Relaxed structures: Mg3SbBi

In strained Mg3SbBi, one Mg atom in 18 (next to 3 Bi and 3 Sb) was replaced by Li or In. All runs used one cell of 30 atoms, in which the atoms and the lattice normal to the strained plane relaxed.

Mg3SbBi (P3m1), under -0.8% of biaxial strain in the (0001) plane, relaxed in PBEsol:
{"group": "P3m1", "cell": {"a": 4.566, "c": 7.29}, "sites": [["Bi", "1b", "1/3", "2/3", 0.7806], ["Mg", "1a", 0, 0, 0.0056], ["Mg", "1b", "1/3", "2/3", 0.3663], ["Mg", "1c", "2/3", "1/3", 0.6245], ["Sb", "1c", "2/3", "1/3", 0.223]]}

Li substituting for Mg (next to 3 Bi and 3 Sb) in Mg3SbBi (P3m1), under -0.8% of biaxial strain in the (0001) plane, 1 in 18, relaxed in PBEsol:
{"group": "P31m", "cell": {"a": 7.909, "c": 14.536}, "sites": [["Bi", "3c", 0, 0.667, 0.8911], ["Bi", "3c", 0, 0.6707, 0.39], ["Li", "1a", 0, 0, 0.008], ["Mg", "1a", 0, 0, 0.5035], ["Mg", "2b", "1/3", "2/3", 0.005], ["Mg", "2b", "1/3", "2/3", 0.5018], ["Mg", "3c", 0, 0.3341, 0.8137], ["Mg", "3c", 0, 0.3386, 0.3111], ["Mg", "3c", 0, 0.6653, 0.6835], ["Mg", "3c", 0, 0.6709, 0.1798], ["Sb", "3c", 0, 0.3324, 0.6112], ["Sb", "3c", 0, 0.338, 0.1112]]}

In substituting for Mg (next to 3 Bi and 3 Sb) in Mg3SbBi (P3m1), under -0.8% of biaxial strain in the (0001) plane, 1 in 18, relaxed in PBEsol:
{"group": "P31m", "cell": {"a": 7.909, "c": 14.675}, "sites": [["Bi", "3c", 0, 0.6566, 0.8883], ["Bi", "3c", 0, 0.6704, 0.3909], ["In", "1a", 0, 0, 0.9992], ["Mg", "1a", 0, 0, 0.5036], ["Mg", "2b", "1/3", "2/3", 0.0056], ["Mg", "2b", "1/3", "2/3", 0.502], ["Mg", "3c", 0, 0.3231, 0.8101], ["Mg", "3c", 0, 0.3383, 0.313], ["Mg", "3c", 0, 0.662, 0.6821], ["Mg", "3c", 0, 0.6736, 0.1848], ["Sb", "3c", 0, 0.3303, 0.6108], ["Sb", "3c", 0, 0.3402, 0.1139]]}
